Relaxed structures: W3Ge2Si4

Films of W3Ge2Si4 with (100) faces were cut to different thicknesses. Each has the bulk's composition, and bare surfaces. Indices refer to the conventional cell of the ordered crystal (Fmm2). On the tetragonal axes of the simpler crystal in which Si and Ge aren't told apart, (100) is of the type {110}. The in-plane lattice was held at the bulk's, and all atoms relaxed.

W3Ge2Si4 (Fmm2), relaxed in PBE (GPAW):
{"group": "Fmm2", "cell": {"a": 4.625, "b": 13.875, "c": 8.009}, "sites": [["Ge", "8c", 0, 0.1672, 0.1668], ["Si", "4a", 0, 0, 0.6701], ["Si", "4a", 0, 0, 0.9966], ["Si", "8c", 0, 0.1642, 0.4966], ["W", "4a", 0, 0, 0.3375], ["W", "8c", 0, 0.1653, 0.8344]]}

The (100) surface of W3Ge2Si4 (Fmm2), 4.6 Å film, relaxed in PBE (GPAW):
18
Lattice="8.009 0 0 -4.0045 6.9374 0 0 0 15.3122" pbc="T T F"
Ge 2.789 2.278 6.057
Ge -1.215 4.66 6.057
Si -0.122 2.185 6.33
Si 3.882 4.752 6.33
W 1.306 0 6.471
Si 4.099 0 6.599
Si 6.579 0 6.619
W 5.357 2.348 6.919
W 1.352 4.59 6.919
W 1.352 2.348 8.393
W 5.357 4.59 8.393
Si 0.095 0 8.714
Si 2.574 0 8.693
W 5.31 0 8.841
Si 3.882 2.185 8.982
Si -0.122 4.752 8.982
Ge -1.215 2.278 9.255
Ge 2.789 4.66 9.255

The (100) surface of W3Ge2Si4 (Fmm2), 6.9 Å film, relaxed in PBE (GPAW):
27
Lattice="8.009 0 0 -4.0045 6.9374 0 0 0 17.6245" pbc="T T F"
Ge 2.591 2.306 6.245
Ge -1.414 4.631 6.245
Si 4.081 0 6.504
Si 6.622 0 6.488
Si 0.037 2.289 6.496
Si 4.041 4.649 6.496
W 1.308 0 6.683
W 5.329 2.287 6.669
W 1.325 4.651 6.669
Si 0.023 0 8.812
Si 2.67 0 8.812
W 5.353 0 8.812
Ge -1.302 2.341 8.812
W 1.38 2.29 8.812
Si 4.016 2.271 8.812
W -2.625 4.647 8.812
Ge 2.702 4.597 8.812
Si 0.011 4.667 8.812
W 1.308 0 10.942
W 5.329 2.287 10.956
W 1.325 4.651 10.956
Si 4.081 0 11.121
Si 6.622 0 11.137
Si 0.037 2.289 11.128
Si 4.041 4.649 11.128
Ge 2.591 2.306 11.379
Ge -1.414 4.631 11.379

The (100) surface of W3Ge2Si4 (Fmm2), 9.2 Å film, relaxed in PBE (GPAW):
36
Lattice="8.009 0 0 -4.0045 6.9374 0 0 0 19.9367" pbc="T T F"
Ge 2.589 2.296 6.244
Ge -1.416 4.641 6.244
Si 4.104 0 6.506
Si 6.625 0 6.512
Si 0.032 2.293 6.472
Si 4.037 4.644 6.472
W 5.335 2.288 6.632
W 1.33 4.65 6.632
W 1.293 0 6.664
Si 0.011 0 8.819
Si 2.67 0 8.783
Ge -1.314 2.334 8.802
W 1.345 2.291 8.823
Si 4.021 2.277 8.771
W -2.66 4.647 8.823
Ge 2.69 4.604 8.802
Si 0.017 4.661 8.771
W 5.332 0 8.872
W 1.327 0 11.065
Si 4.016 0 11.117
Ge 2.69 2.334 11.135
W 5.349 2.291 11.113
Ge -1.314 4.604 11.135
W 1.345 4.647 11.113
Si 6.675 0 11.154
Si 0.017 2.277 11.166
Si 4.021 4.661 11.166
W 5.297 0 13.272
W 1.33 2.288 13.305
W -2.674 4.65 13.305
Si 0.099 0 13.431
Si 2.621 0 13.425
Si 4.037 2.293 13.465
Si 0.032 4.644 13.465
Ge 6.593 2.296 13.693
Ge 2.589 4.641 13.693
